Relaxed structures: GeSi4C4Sn

One point defect at a time was put into GeSi4C4Sn: Si vacancy (site 1 of 4); Ge-on-Si antisite (site 2 of 4). The perfect cell has 30 atoms. Its lattice was held, and the atoms relaxed.

GeSi4C4Sn (P3m1), relaxed in PBE (GPAW):
{"group": "P3m1", "cell": {"a": 3.305, "c": 14.195}, "sites": [["C", "1a", 0, 0, 0.543], ["C", "1a", 0, 0, 0.9741], ["C", "1b", "1/3", "2/3", 0.3229], ["C", "1c", "2/3", "1/3", 0.1495], ["Ge", "1c", "2/3", "1/3", 0.7495], ["Si", "1a", 0, 0, 0.8401], ["Si", "1b", "1/3", "2/3", 0.1918], ["Si", "1c", "2/3", "1/3", 0.0161], ["Si", "1c", "2/3", "1/3", 0.5791], ["Sn", "1a", 0, 0, 0.384]]}

A neutral Si vacancy (site 1 of 4) in GeSi4C4Sn (P3m1), 30-atom cell, relaxed in PBE (GPAW):
{"group": "P31m", "cell": {"a": 5.725, "c": 14.195}, "sites": [["C", "1a", 0, 0, 0.5404], ["C", "1a", 0, 0, 0.9767], ["C", "2b", "1/3", "2/3", 0.5435], ["C", "2b", "1/3", "2/3", 0.9718], ["C", "3c", 0, 0.3358, 0.1485], ["C", "3c", 0, 0.6667, 0.3229], ["Ge", "3c", 0, 0.2713, 0.7547], ["Si", "2b", "1/3", "2/3", 0.8398], ["Si", "3c", 0, 0.3204, 0.0126], ["Si", "3c", 0, 0.3317, 0.582], ["Si", "3c", 0, 0.6667, 0.1899], ["Sn", "1a", 0, 0, 0.383], ["Sn", "2b", "1/3", "2/3", 0.3836]]}

A neutral Ge-on-Si antisite (site 2 of 4) in GeSi4C4Sn (P3m1), 30-atom cell, relaxed in PBE (GPAW):
{"group": "P31m", "cell": {"a": 5.725, "c": 14.195}, "sites": [["C", "1a", 0, 0, 0.1545], ["C", "2b", "1/3", "2/3", 0.1497], ["C", "3c", 0, 0.3344, 0.3239], ["C", "3c", 0, 0.6516, 0.9721], ["C", "3c", 0, 0.6671, 0.5431], ["Ge", "1a", 0, 0, 0.0149], ["Ge", "1a", 0, 0, 0.7513], ["Ge", "2b", "1/3", "2/3", 0.7473], ["Si", "1a", 0, 0, 0.58], ["Si", "2b", "1/3", "2/3", 0.0159], ["Si", "2b", "1/3", "2/3", 0.5784], ["Si", "3c", 0, 0.3341, 0.193], ["Si", "3c", 0, 0.6617, 0.8387], ["Sn", "3c", 0, 0.6675, 0.3847]]}
